Relaxed structures: NiZnAs

In NiZnAs, every Zn atom was replaced by Li, Mg or Ag. Each began in the structure of NiZnAs, and the atoms and the lattice relaxed within its symmetry.

NiZnAs (F-43m), relaxed in PBEsol (VASP):
{"group": "F-43m", "cell": {"a": 5.603}, "sites": [["As", "4d", 0.25, 0.25, 0.75], ["Ni", "4a", 0, 0, 0], ["Zn", "4c", 0.25, 0.25, 0.25]]}

NiZnAs (F-43m), relaxed in WC (GPAW):
{"group": "F-43m", "cell": {"a": 5.611}, "sites": [["As", "4d", 0.25, 0.25, 0.75], ["Ni", "4a", 0, 0, 0], ["Zn", "4c", 0.25, 0.25, 0.25]]}

NiZnAs (F-43m), relaxed in mBEEF (VASP):
{"group": "F-43m", "cell": {"a": 5.595}, "sites": [["As", "4d", 0.25, 0.25, 0.75], ["Ni", "4a", 0, 0, 0], ["Zn", "4c", 0.25, 0.25, 0.25]]}

NiZnAs (F-43m), relaxed in HSE12 (VASP):
{"group": "F-43m", "cell": {"a": 5.595}, "sites": [["As", "4d", 0.25, 0.25, 0.75], ["Ni", "4a", 0, 0, 0], ["Zn", "4c", 0.25, 0.25, 0.25]]}

NiZnAs (F-43m), relaxed in HSE06 (VASP):
{"group": "F-43m", "cell": {"a": 5.615}, "sites": [["As", "4d", 0.25, 0.25, 0.75], ["Ni", "4a", 0, 0, 0], ["Zn", "4c", 0.25, 0.25, 0.25]]}

NiZnAs (F-43m), relaxed in optB88-vdW (SIESTA):
{"group": "F-43m", "cell": {"a": 5.714}, "sites": [["As", "4d", 0.25, 0.25, 0.75], ["Ni", "4a", 0, 0, 0], ["Zn", "4c", 0.25, 0.25, 0.25]]}

NiLiAs (F-43m), relaxed in WC (GPAW):
{"group": "F-43m", "cell": {"a": 5.515}, "sites": [["As", "4d", 0.25, 0.25, 0.75], ["Li", "4c", 0.25, 0.25, 0.25], ["Ni", "4a", 0, 0, 0]]}

NiLiAs (F-43m), relaxed in r2SCAN (GPAW):
{"group": "F-43m", "cell": {"a": 5.521}, "sites": [["As", "4d", 0.25, 0.25, 0.75], ["Li", "4c", 0.25, 0.25, 0.25], ["Ni", "4a", 0, 0, 0]]}

NiLiAs (F-43m), relaxed in mBEEF (VASP):
{"group": "F-43m", "cell": {"a": 5.471}, "sites": [["As", "4d", 0.25, 0.25, 0.75], ["Li", "4c", 0.25, 0.25, 0.25], ["Ni", "4a", 0, 0, 0]]}

NiLiAs (F-43m), relaxed in HSE06 (VASP):
{"group": "F-43m", "cell": {"a": 5.492}, "sites": [["As", "4d", 0.25, 0.25, 0.75], ["Li", "4c", 0.25, 0.25, 0.25], ["Ni", "4a", 0, 0, 0]]}

NiMgAs (F-43m), relaxed in WC (GPAW):
{"group": "F-43m", "cell": {"a": 5.734}, "sites": [["As", "4d", 0.25, 0.25, 0.75], ["Mg", "4c", 0.25, 0.25, 0.25], ["Ni", "4a", 0, 0, 0]]}

NiMgAs (F-43m), relaxed in r2SCAN (GPAW):
{"group": "F-43m", "cell": {"a": 5.736}, "sites": [["As", "4d", 0.25, 0.25, 0.75], ["Mg", "4c", 0.25, 0.25, 0.25], ["Ni", "4a", 0, 0, 0]]}

NiMgAs (F-43m), relaxed in mBEEF (VASP):
{"group": "F-43m", "cell": {"a": 5.708}, "sites": [["As", "4d", 0.25, 0.25, 0.75], ["Mg", "4c", 0.25, 0.25, 0.25], ["Ni", "4a", 0, 0, 0]]}

NiMgAs (F-43m), relaxed in HSE06 (VASP):
{"group": "F-43m", "cell": {"a": 5.72}, "sites": [["As", "4d", 0.25, 0.25, 0.75], ["Mg", "4c", 0.25, 0.25, 0.25], ["Ni", "4a", 0, 0, 0]]}

NiAgAs (F-43m), relaxed in WC (GPAW):
{"group": "F-43m", "cell": {"a": 5.777}, "sites": [["Ag", "4c", 0.25, 0.25, 0.25], ["As", "4d", 0.25, 0.25, 0.75], ["Ni", "4a", 0, 0, 0]]}

NiAgAs (F-43m), relaxed in r2SCAN (GPAW):
{"group": "F-43m", "cell": {"a": 5.808}, "sites": [["Ag", "4c", 0.25, 0.25, 0.25], ["As", "4d", 0.25, 0.25, 0.75], ["Ni", "4a", 0, 0, 0]]}

NiAgAs (F-43m), relaxed in mBEEF (VASP):
{"group": "F-43m", "cell": {"a": 5.772}, "sites": [["Ag", "4c", 0.25, 0.25, 0.25], ["As", "4d", 0.25, 0.25, 0.75], ["Ni", "4a", 0, 0, 0]]}

NiAgAs (F-43m), relaxed in HSE12 (VASP):
{"group": "F-43m", "cell": {"a": 5.773}, "sites": [["Ag", "4c", 0.25, 0.25, 0.25], ["As", "4d", 0.25, 0.25, 0.75], ["Ni", "4a", 0, 0, 0]]}

NiAgAs (F-43m), relaxed in HSE06 (VASP):
{"group": "F-43m", "cell": {"a": 5.79}, "sites": [["Ag", "4c", 0.25, 0.25, 0.25], ["As", "4d", 0.25, 0.25, 0.75], ["Ni", "4a", 0, 0, 0]]}

NiAgAs (F-43m), relaxed in optB88-vdW (SIESTA):
{"group": "F-43m", "cell": {"a": 5.893}, "sites": [["Ag", "4c", 0.25, 0.25, 0.25], ["As", "4d", 0.25, 0.25, 0.75], ["Ni", "4a", 0, 0, 0]]}

NiMgAs (F-43m), held on the lattice of NiZnAs, spin-polarized, relaxed in PBEsol (VASP):
{"group": "F-43m", "cell": {"a": 5.603}, "sites": [["As", "4d", 0.25, 0.25, 0.75], ["Mg", "4c", 0.25, 0.25, 0.25], ["Ni", "4a", 0, 0, 0]]}

NiMgAs (F-43m), held on the lattice of NiZnAs, spin-polarized, relaxed in WC (GPAW):
{"group": "F-43m", "cell": {"a": 5.611}, "sites": [["As", "4d", 0.25, 0.25, 0.75], ["Mg", "4c", 0.25, 0.25, 0.25], ["Ni", "4a", 0, 0, 0]]}

NiMgAs (F-43m), held on the lattice of NiZnAs, spin-polarized, relaxed in r2SCAN (GPAW):
{"group": "F-43m", "cell": {"a": 5.62}, "sites": [["As", "4d", 0.25, 0.25, 0.75], ["Mg", "4c", 0.25, 0.25, 0.25], ["Ni", "4a", 0, 0, 0]]}

NiMgAs (F-43m), held on the lattice of NiZnAs, spin-polarized, relaxed in mBEEF (VASP):
{"group": "F-43m", "cell": {"a": 5.595}, "sites": [["As", "4d", 0.25, 0.25, 0.75], ["Mg", "4c", 0.25, 0.25, 0.25], ["Ni", "4a", 0, 0, 0]]}

NiMgAs (F-43m), held on the lattice of NiZnAs, spin-polarized, relaxed in HSE06 (VASP):
{"group": "F-43m", "cell": {"a": 5.615}, "sites": [["As", "4d", 0.25, 0.25, 0.75], ["Mg", "4c", 0.25, 0.25, 0.25], ["Ni", "4a", 0, 0, 0]]}
